Relaxed structures: Al13Os4

The amount of Sn in Al13Os4 was varied, by putting it in place of one Al atom (site 1 of 7) in cells of 34 and 17 atoms. In each cell the atoms and the lattice relaxed.

Sn substituting for Al (site 1 of 7) in Al13Os4 (C2/m), 3.85% Sn, relaxed in PBE:
34
Lattice="-0.0008 8.5196 0.0008 3.4335 -4.2608 -7.036 -8.9162 -2.129 -0.0485" pbc="T T T"
Al -5.39 -4.281 -7.045
Al -5.435 0.022 -7.042
Al -0.429 -4.244 -6.462
Al -0.871 -0.012 -6.436
Al -3.676 -2.105 -5.953
Al -3.704 2.105 -5.98
Os 2.578 4.261 -5.66
Al 1.196 -2.103 -5.605
Os 2.69 0.003 -5.598
Al 1.191 2.106 -5.604
Os -1.24 -2.127 -5
Os -1.229 2.122 -5.003
Al -5.148 -4.264 -4.497
Al -5.168 0.007 -4.469
Al -2.519 4.247 -4.507
Al -2.515 0.01 -4.281
Al 0.439 0.002 -4.053
Al 0.428 4.257 -3.99
Al -5.914 -2.159 -3.063
Al -5.931 2.16 -3.085
Al -2.995 -2.156 -2.793
Al -3.002 2.155 -2.767
Al -0.307 2.106 -2.584
Al -0.308 6.411 -2.584
Os -4.198 -0.001 -2.079
Os -4.33 4.261 -2.084
Al -6.637 -0.018 -1.51
Al -6.689 4.275 -1.456
Os -8.111 -2.125 -1.435
Os -8.03 2.118 -1.416
Al -1.763 0.003 -1.134
Sn -1.831 4.261 -1.067
Al -4.971 2.073 -0.639
Al -4.884 6.446 -0.623

Sn substituting for Al (site 1 of 7) in Al13Os4 (C2/m), 7.69% Sn, relaxed in PBE:
17
Lattice="0 4.2774 0 -3.4258 0 7.0345 8.9714 -2.1387 0.0842" pbc="T T T"
Al 0.143 2.139 0.074
Al 4.75 2.139 0.674
Al 1.823 0 1.142
Al 6.732 0 1.512
Os 8.212 2.139 1.515
Os 4.283 0 2.101
Al 0.334 2.139 2.616
Al 2.958 2.139 2.701
Al 5.985 2.139 3.072
Al -0.417 0 4.008
Al 2.515 0 4.294
Al 5.24 0 4.522
Os 1.23 2.139 5.004
Al -1.157 2.139 5.573
Os -2.547 0 5.661
Sn 3.718 2.139 6.033
Al 0.562 0 6.445
